Relaxed structures: CaSi2

One point defect at a time was put into CaSi2: Si vacancy; Ca-on-Si antisite; Ca vacancy. The perfect cell has 24 atoms. Its lattice was held, and the atoms relaxed.

A neutral Si vacancy in CaSi2 (P4332), 24-atom cell, relaxed in PBE (VASP):
{"group": "R3", "cell": {"a": 9.019, "c": 22.093}, "sites": [["Ca", "3a", 0, 0, 0.0689], ["Ca", "3a", 0, 0, 0.546], ["Ca", "9b", 0.0128, 0.2647, 0.314], ["Ca", "9b", 0.0855, 0.4183, 0.4793], ["Si", "3a", 0, 0, 0.2196], ["Si", "3a", 0, 0, 0.712], ["Si", "3a", 0, 0, 0.9139], ["Si", "9b", 0.0446, 0.6001, 0.365], ["Si", "9b", 0.0496, 0.5983, 0.8605], ["Si", "9b", 0.1145, 0.7358, 0.5958], ["Si", "9b", 0.1353, 0.727, 0.095]]}

A neutral Ca-on-Si antisite in CaSi2 (P4332), 24-atom cell, relaxed in PBE (VASP):
{"group": "R3", "cell": {"a": 9.019, "c": 22.093}, "sites": [["Ca", "3a", 0, 0, 0.0595], ["Ca", "3a", 0, 0, 0.3888], ["Ca", "3a", 0, 0, 0.5476], ["Ca", "9b", 0.0069, 0.2482, 0.808], ["Ca", "9b", 0.0493, 0.3638, 0.9739], ["Si", "3a", 0, 0, 0.2498], ["Si", "3a", 0, 0, 0.7038], ["Si", "3a", 0, 0, 0.9094], ["Si", "9b", 0.0204, 0.7473, 0.6932], ["Si", "9b", 0.0697, 0.8086, 0.2057], ["Si", "9b", 0.1084, 0.7551, 0.1068], ["Si", "9b", 0.1112, 0.7303, 0.5928]]}

A neutral Ca vacancy in CaSi2 (P4332), 24-atom cell, spin-polarized, relaxed in PBE (VASP):
{"group": "R32", "cell": {"a": 9.019, "c": 22.093}, "sites": [["Ca", "3b", 0, 0, 0.5], ["Ca", "18f", 0.0145, 0.26, 0.7477], ["Si", "6c", 0, 0, 0.1569], ["Si", "6c", 0, 0, 0.3543], ["Si", "18f", 0.0464, 0.5977, 0.2991], ["Si", "18f", 0.0493, 0.5954, 0.8019]]}
